Relaxed structures: Cd3BeS3Se

Shear strain was applied to Cd3BeS3Se between [1-100] and [11-20]. The strain is the decrease of the right angle between them, in hundredths of a radian. Indices refer to the conventional cell of the ordered crystal (R3m). On the cubic axes of the simpler crystal in which S and Se aren't told apart, [11-20] is of the type <110> and [1-100] is of the type <211>. Only the atoms relaxed in the strained cells.

Cd3BeS3Se (R3m), +1.5% shear strain between [1-100] and [11-20], relaxed in r2SCAN (VASP):
8
Lattice="2.2815 -3.9864 3.3117 2.3416 4.021 3.3117 -4.6231 -0.0347 3.3117" pbc="T T T"
Be 0 0.002 0.093
Cd 2.273 0.009 3.27
Cd -1.12 1.949 3.275
S 1.267 -2.21 4.059
S -2.573 -0.015 4.055
S 1.305 2.246 4.051
Cd 1.189 2.034 6.576
Se 0 0.006 7.737

Cd3BeS3Se (R3m), +1.5% shear strain between [1-100] and [11-20], relaxed in PBEsol (GPAW):
8
Lattice="2.2594 -3.9477 3.2781 2.3188 3.982 3.2781 -4.5782 -0.0343 3.2781" pbc="T T T"
Be 0 0.001 0.09
Cd -1.14 -1.965 3.232
Cd 2.248 0.008 3.237
Cd -1.109 1.929 3.242
S 1.251 -2.181 4.019
S -2.538 -0.014 4.016
S 1.287 2.216 4.012
Se 0 0.006 7.654

Cd3BeS3Se (R3m), +3% shear strain between [1-100] and [11-20], relaxed in r2SCAN (VASP):
8
Lattice="2.2515 -3.969 3.3117 2.3716 4.0384 3.3117 -4.6231 -0.0693 3.3117" pbc="T T T"
Be 0.001 0.005 0.094
Cd 2.273 0.017 3.271
Cd -1.105 1.93 3.28
S 1.324 2.264 4.047
S 1.248 -2.192 4.062
S -2.572 -0.03 4.055
Cd 1.203 2.032 6.57
Se 0 0.012 7.737

Cd3BeS3Se (R3m), +3% shear strain between [1-100] and [11-20], relaxed in PBEsol (GPAW):
8
Lattice="2.2296 -3.9305 3.2781 2.3486 3.9992 3.2781 -4.5782 -0.0687 3.2781" pbc="T T T"
Be 0.001 0.002 0.091
Cd 2.248 0.017 3.237
Cd -1.094 1.911 3.246
S 1.232 -2.163 4.023
S -2.538 -0.029 4.016
S 1.305 2.233 4.009
Cd 1.194 2.015 6.505
Se 0 0.013 7.654

Cd3BeS3Se (R3m), +4.5% shear strain between [1-100] and [11-20], relaxed in r2SCAN (VASP):
8
Lattice="2.2215 -3.9517 3.3117 2.4016 4.0557 3.3117 -4.6231 -0.104 3.3117" pbc="T T T"
Be 0.002 0.008 0.094
Cd 2.273 0.026 3.271
Cd -1.089 1.911 3.285
S 1.343 2.283 4.043
S 1.228 -2.173 4.066
S -2.572 -0.045 4.056
Cd 1.217 2.029 6.564
Se 0 0.017 7.738

Cd3BeS3Se (R3m), +4.5% shear strain between [1-100] and [11-20], relaxed in PBEsol (GPAW):
8
Lattice="2.1999 -3.9133 3.2781 2.3783 4.0163 3.2781 -4.5782 -0.103 3.2781" pbc="T T T"
Be 0.002 0.003 0.091
Cd 2.248 0.025 3.238
Cd -1.079 1.893 3.251
S 1.213 -2.146 4.026
S -2.537 -0.043 4.017
S 1.323 2.251 4.004
Cd 1.208 2.013 6.499
Se 0 0.02 7.655
